Relaxed structures: Ba6HfO8

In Ba6HfO8, a fraction x of the Ba atoms was replaced by Ca. Every composition used one cell of 15 atoms with 6 of these sites, and the atoms and the lattice relaxed.

Ba6HfO8 (Fm-3m), relaxed in AM05 (VASP):
{"group": "Fm-3m", "cell": {"a": 10.686}, "sites": [["Ba", "24d", 0, 0.25, 0.25], ["Hf", "4a", 0, 0, 0], ["O", "8c", 0.25, 0.25, 0.25], ["O", "24e", 0, 0, 0.1996]]}

Ba6HfO8 (Fm-3m), relaxed in revPBE0+SOC (our DFT code):
{"group": "Fm-3m", "cell": {"a": 10.8}, "sites": [["Ba", "24d", 0, 0.25, 0.25], ["Hf", "4a", 0, 0, 0], ["O", "8c", 0.25, 0.25, 0.25], ["O", "24e", 0, 0, 0.1994]]}

Ba4Ca2HfO8 (I4/mmm), unstable to distortion according to a learned potential, relaxed in PBEsol (our DFT code):
{"group": "I4/mmm", "cell": {"a": 7.357, "c": 10.303}, "sites": [["Ba", "8f", 0.25, 0.25, 0.25], ["Ca", "4c", 0, 0.5, 0], ["Hf", "2a", 0, 0, 0], ["O", "4d", 0, 0.5, 0.25], ["O", "4e", 0, 0, 0.2019], ["O", "8h", 0.2067, 0.2067, 0]]}

Ba4Ca2HfO8 (I4/mmm), unstable to distortion according to a learned potential, relaxed in r2SCAN (our DFT code):
{"group": "I4/mmm", "cell": {"a": 7.414, "c": 10.399}, "sites": [["Ba", "8f", 0.25, 0.25, 0.25], ["Ca", "4c", 0, 0.5, 0], ["Hf", "2a", 0, 0, 0], ["O", "4d", 0, 0.5, 0.25], ["O", "4e", 0, 0, 0.2003], ["O", "8h", 0.206, 0.206, 0]]}

Ba4Ca2HfO8 (I4/mmm), unstable to distortion according to a learned potential, relaxed in LDA (SIESTA):
{"group": "I4/mmm", "cell": {"a": 7.305, "c": 10.234}, "sites": [["Ba", "8f", 0.25, 0.25, 0.25], ["Ca", "4c", 0, 0.5, 0], ["Hf", "2a", 0, 0, 0], ["O", "4d", 0, 0.5, 0.25], ["O", "4e", 0, 0, 0.2015], ["O", "8h", 0.2063, 0.2063, 0]]}

Ba2Ca4HfO8 (I4/mmm), unstable to distortion according to a learned potential, relaxed in PBEsol (our DFT code):
{"group": "I4/mmm", "cell": {"a": 7.048, "c": 10.054}, "sites": [["Ba", "4c", 0, 0.5, 0], ["Ca", "8f", 0.25, 0.25, 0.25], ["Hf", "2a", 0, 0, 0], ["O", "4d", 0, 0.5, 0.25], ["O", "4e", 0, 0, 0.2163], ["O", "8h", 0.2091, 0.2091, 0]]}

Ba2Ca4HfO8 (I4/mmm), unstable to distortion according to a learned potential, relaxed in r2SCAN (our DFT code):
{"group": "I4/mmm", "cell": {"a": 7.098, "c": 10.118}, "sites": [["Ba", "4c", 0, 0.5, 0], ["Ca", "8f", 0.25, 0.25, 0.25], ["Hf", "2a", 0, 0, 0], ["O", "4d", 0, 0.5, 0.25], ["O", "4e", 0, 0, 0.2158], ["O", "8h", 0.208, 0.208, 0]]}

Ba2Ca4HfO8 (I4/mmm), unstable to distortion according to a learned potential, relaxed in AM05 (VASP):
{"group": "I4/mmm", "cell": {"a": 7.063, "c": 10.083}, "sites": [["Ba", "4c", 0, 0.5, 0], ["Ca", "8f", 0.25, 0.25, 0.25], ["Hf", "2a", 0, 0, 0], ["O", "4d", 0, 0.5, 0.25], ["O", "4e", 0, 0, 0.2152], ["O", "8h", 0.2082, 0.2082, 0]]}

Ba2Ca4HfO8 (I4/mmm), unstable to distortion according to a learned potential, relaxed in r2SCAN+rVV10 (our DFT code):
{"group": "I4/mmm", "cell": {"a": 7.075, "c": 10.077}, "sites": [["Ba", "4c", 0, 0.5, 0], ["Ca", "8f", 0.25, 0.25, 0.25], ["Hf", "2a", 0, 0, 0], ["O", "4d", 0, 0.5, 0.25], ["O", "4e", 0, 0, 0.2162], ["O", "8h", 0.2084, 0.2084, 0]]}

Ba2Ca4HfO8 (I4/mmm), unstable to distortion according to a learned potential, relaxed in revPBE0+SOC (our DFT code):
{"group": "I4/mmm", "cell": {"a": 7.131, "c": 10.174}, "sites": [["Ba", "4c", 0, 0.5, 0], ["Ca", "8f", 0.25, 0.25, 0.25], ["Hf", "2a", 0, 0, 0], ["O", "4d", 0, 0.5, 0.25], ["O", "4e", 0, 0, 0.2154], ["O", "8h", 0.2079, 0.2079, 0]]}

Ba2Ca4HfO8 (I4/mmm), unstable to distortion according to a learned potential, relaxed in LDA (SIESTA):
{"group": "I4/mmm", "cell": {"a": 6.992, "c": 9.979}, "sites": [["Ba", "4c", 0, 0.5, 0], ["Ca", "8f", 0.25, 0.25, 0.25], ["Hf", "2a", 0, 0, 0], ["O", "4d", 0, 0.5, 0.25], ["O", "4e", 0, 0, 0.216], ["O", "8h", 0.2088, 0.2088, 0]]}

BaCa5HfO8 (Immm), relaxed in PBEsol (our DFT code):
{"group": "Immm", "cell": {"a": 6.705, "b": 7.019, "c": 9.718}, "sites": [["Ba", "2d", 0, 0.5, 0], ["Ca", "2b", 0, 0.5, 0.5], ["Ca", "8k", 0.25, 0.25, 0.25], ["Hf", "2a", 0, 0, 0], ["O", "4i", 0, 0, 0.2193], ["O", "4j", 0, 0.5, 0.2615], ["O", "8n", 0.2252, 0.2061, 0]]}

BaCa5HfO8 (Immm), relaxed in r2SCAN (our DFT code):
{"group": "Immm", "cell": {"a": 6.744, "b": 7.068, "c": 9.774}, "sites": [["Ba", "2d", 0, 0.5, 0], ["Ca", "2b", 0, 0.5, 0.5], ["Ca", "8k", 0.25, 0.25, 0.25], ["Hf", "2a", 0, 0, 0], ["O", "4i", 0, 0, 0.2187], ["O", "4j", 0, 0.5, 0.2617], ["O", "8n", 0.2245, 0.2049, 0]]}

BaCa5HfO8 (Immm), relaxed in LDA (SIESTA):
{"group": "Immm", "cell": {"a": 6.637, "b": 6.962, "c": 9.634}, "sites": [["Ba", "2d", 0, 0.5, 0], ["Ca", "2b", 0, 0.5, 0.5], ["Ca", "8k", 0.25, 0.25, 0.25], ["Hf", "2a", 0, 0, 0], ["O", "4i", 0, 0, 0.2191], ["O", "4j", 0, 0.5, 0.2622], ["O", "8n", 0.2258, 0.2053, 0]]}

Ca6HfO8 (Fm-3m), relaxed in HSE06 (our DFT code):
{"group": "Fm-3m", "cell": {"a": 9.538}, "sites": [["Ca", "24d", 0, 0.25, 0.25], ["Hf", "4a", 0, 0, 0], ["O", "8c", 0.25, 0.25, 0.25], ["O", "24e", 0, 0, 0.2199]]}

Ca6HfO8 (Fm-3m), relaxed in AM05 (VASP):
{"group": "Fm-3m", "cell": {"a": 9.509}, "sites": [["Ca", "24d", 0, 0.25, 0.25], ["Hf", "4a", 0, 0, 0], ["O", "8c", 0.25, 0.25, 0.25], ["O", "24e", 0, 0, 0.2198]]}

Ca6HfO8 (Fm-3m), relaxed in r2SCAN+rVV10 (our DFT code):
{"group": "Fm-3m", "cell": {"a": 9.498}, "sites": [["Ca", "24d", 0, 0.25, 0.25], ["Hf", "4a", 0, 0, 0], ["O", "8c", 0.25, 0.25, 0.25], ["O", "24e", 0, 0, 0.2207]]}

Ca6HfO8 (Fm-3m), relaxed in revPBE0+SOC (our DFT code):
{"group": "Fm-3m", "cell": {"a": 9.595}, "sites": [["Ca", "24d", 0, 0.25, 0.25], ["Hf", "4a", 0, 0, 0], ["O", "8c", 0.25, 0.25, 0.25], ["O", "24e", 0, 0, 0.2194]]}

Ca6HfO8 (Fm-3m), relaxed in LDA (SIESTA):
{"group": "Fm-3m", "cell": {"a": 9.383}, "sites": [["Ca", "24d", 0, 0.25, 0.25], ["Hf", "4a", 0, 0, 0], ["O", "8c", 0.25, 0.25, 0.25], ["O", "24e", 0, 0, 0.221]]}
